Computed properties of IrAgSn4 (P4/mmm)

This crystal was built from IrPtSn4 (P4/mmm) by replacing Pt by Ag.

Our DFT code relaxed the cell in r2SCAN, with our DFT code's soft PAW datasets, plane waves to 500 eV, Gaussian smearing of 0.1 eV. A copy was also relaxed with PBEsol (our DFT code).

Computing times, on virtual CPUs of a shared AMD EPYC server
Method | k-points | One run
r2SCAN (our DFT code) | 8×8×6 | 48 s on 1 CPU
PBEsol (our DFT code) | 8×8×6 | 33 s on 1 CPU
SCAN (VASP) | 8×8×6 | not given
MS-B86bl (VASP) | 8×8×6 | not given
HSE06 (our DFT code) | 7×7×5 | 51 s on 4 CPUs
HSEsol+SOC (our DFT code) | 7×7×5 | 2.1 min on 16 CPUs
One run is the wall time to compute the 6-atom cell from scratch, at fixed geometry with those k-points, plus any analysis of its bands, orbitals and charges, which differs between methods.

A machine-learned potential finds that this structure, once disturbed, distorts and gains at least 9 meV per atom. The plasma energy is the unscreened one, from the bands' slopes on the Fermi surface, which was sampled on a fine grid of its own, and not on the k-mesh. It is not the plasmon's energy, which is shifted by transitions between bands. Among metals that have been measured, Drude fits to optical data mostly come within 10% of such values for simple and noble metals. They are up to about 40% lower for transition metals and their compounds, and lower still for strongly correlated ones. The mean over directions is a root mean square. Spin-orbit coupling can matter with Ir: in tests on metals with 5d elements, it lowered the plasma energy by 5% typically and 17% at most. The product ρλ of resistivity and mean free path follows from the Fermi surface alone, which was sampled on a fine grid of its own, and not on the k-mesh. It assumes one mean free path λ for all electrons, and gives neither ρ nor λ by itself. The smaller it is, the less resistivity a thin film's or wire's surfaces add. As a guide to real films it is rough: among metals that have been measured, fits to resistivity against thickness match it for some, and are larger for most, at times tenfold. The mean over directions is a harmonic one, and can be far from the value in any one direction: here the values in the basal plane and along c differ by a factor of up to 1.5. Spin-orbit coupling can matter with Ir: in tests on W and Pt, it raised ρλ by 10 to 25%.

The crystal is tetragonal (P4/mmm). Its primitive cell in POSCAR format:
IrAgSn4
1.0
4.583 0 0
0 4.583 0
0 0 6.6749
Sn Ir Ag
4 1 1
Direct
0 0.5 0.2354
0 0.5 0.7646
0.5 0 0.2354
0.5 0 0.7646
0 0 0
0.5 0.5 0.5

Property | Method and value
Formation energy (eV/atom) | r2SCAN gives −0.064, PBEsol gives −0.136
Volume per atom (Å³) | r2SCAN gives 23.37, PBEsol gives 22.96
Drude plasma energy (mean over directions), in eV | r2SCAN gives 5.41, PBEsol gives 5.32
Resistivity times mean free path, ρλ (mean over directions), in 10⁻¹⁶ Ω m² | r2SCAN gives 14.6, PBEsol gives 14.3

It has no band gap in r2SCAN, and the states at the Fermi level are mainly Sn p and Ir d. It has none in HSE06 or HSEsol+SOC either.

At 0 K, PBEsol finds no imaginary vibration at the zone centre, though the machine-learned potential PET-OMat-S finds a vibration that is very soft or unstable.